Relaxed structures: CsRbS2

In CsRbS2, a fraction x of the Rb atoms was replaced by K. Every composition used one cell of 12 atoms with 3 of these sites, and the atoms and the lattice relaxed.

CsRbS2 (Imm2), relaxed in r2SCAN (VASP):
{"group": "Imm2", "cell": {"a": 5.093, "b": 7.24, "c": 8.791}, "sites": [["Cs", "2a", 0, 0, 0.9913], ["Rb", "2a", 0, 0, 0.453], ["S", "4d", 0, 0.3541, 0.7305]]}

CsRbS2 (Imm2), relaxed in PBEsol (GPAW):
{"group": "Imm2", "cell": {"a": 5.02, "b": 7.114, "c": 8.677}, "sites": [["Cs", "2a", 0, 0, 0.9936], ["Rb", "2a", 0, 0, 0.4516], ["S", "4d", 0, 0.3512, 0.7301]]}

CsRbS2 (Imm2), relaxed in PBEsol+D3(BJ) (SIESTA):
{"group": "Imm2", "cell": {"a": 4.871, "b": 6.903, "c": 8.533}, "sites": [["Cs", "2a", 0, 0, 0.0061], ["Rb", "2a", 0, 0, 0.5469], ["S", "4d", 0, 0.3454, 0.2708]]}

Cs3KRb2S6 (Imm2), relaxed in PBEsol+D3(BJ) (SIESTA):
{"group": "Imm2", "cell": {"a": 6.896, "b": 14.485, "c": 8.487}, "sites": [["Cs", "2a", 0, 0, 0.0118], ["Cs", "4d", 0, 0.3303, 0.0051], ["K", "2a", 0, 0, 0.5525], ["Rb", "4d", 0, 0.3336, 0.5453], ["S", "4c", 0.155, 0.5, 0.7761], ["S", "8e", 0.1546, 0.1629, 0.7666]]}

Cs3K2RbS6 (Imm2), relaxed in PBEsol (GPAW):
{"group": "Imm2", "cell": {"a": 7.109, "b": 14.775, "c": 8.593}, "sites": [["Cs", "2b", 0, 0.5, 0.0042], ["Cs", "4d", 0, 0.1646, 0.0109], ["K", "4d", 0, 0.1667, 0.5564], ["Rb", "2b", 0, 0.5, 0.5445], ["S", "4c", 0.1488, 0, 0.7619], ["S", "8e", 0.149, 0.3301, 0.7691]]}

Cs3K2RbS6 (Imm2), relaxed in PBEsol+D3(BJ) (SIESTA):
{"group": "Imm2", "cell": {"a": 6.899, "b": 14.364, "c": 8.436}, "sites": [["Cs", "2a", 0, 0, 0.9963], ["Cs", "4d", 0, 0.3368, 0.9888], ["K", "4d", 0, 0.333, 0.4486], ["Rb", "2a", 0, 0, 0.4562], ["S", "4c", 0.1545, 0.5, 0.238], ["S", "8e", 0.1548, 0.1706, 0.2282]]}

CsKS2 (Imm2), relaxed in r2SCAN (VASP):
{"group": "Imm2", "cell": {"a": 4.942, "b": 7.262, "c": 8.666}, "sites": [["Cs", "2a", 0, 0, 0.9875], ["K", "2a", 0, 0, 0.4459], ["S", "4d", 0, 0.3545, 0.736]]}

CsKS2 (Imm2), relaxed in PBEsol (GPAW):
{"group": "Imm2", "cell": {"a": 4.875, "b": 7.117, "c": 8.549}, "sites": [["Cs", "2a", 0, 0, 0.9899], ["K", "2a", 0, 0, 0.4455], ["S", "4d", 0, 0.3512, 0.735]]}

CsKS2 (Imm2), relaxed in PBEsol+D3(BJ) (SIESTA):
{"group": "Imm2", "cell": {"a": 4.742, "b": 6.917, "c": 8.381}, "sites": [["Cs", "2a", 0, 0, 0.0107], ["K", "2a", 0, 0, 0.5497], ["S", "4d", 0, 0.3457, 0.2671]]}
